Relaxed structures: InSe

Films of InSe with (010) faces were cut to different thicknesses. Each has the bulk's composition, and bare surfaces. The in-plane lattice was held at the bulk's, and all atoms relaxed.

The (010) surface of InSe (Pnnm), 5.5 Å film, relaxed in PBEsol:
4
Lattice="4.1297 0 0 0 4.4712 0 0 0 15.9025" pbc="T T F"
Se 2.065 1.989 6.424
In 0 4.236 6.728
In 2.065 2 9.175
Se 0 4.225 9.478

The (010) surface of InSe (Pnnm), 11.1 Å film, relaxed in PBEsol:
8
Lattice="4.1297 0 0 0 4.4712 0 0 0 21.4284" pbc="T T F"
Se 2.065 2.179 6.577
In 0 4.215 6.562
Se 0 4.447 9.204
In 2.065 1.803 9.322
In 2.065 2.668 12.106
Se 0 0.024 12.224
In 0 0.257 14.867
Se 2.065 2.292 14.851
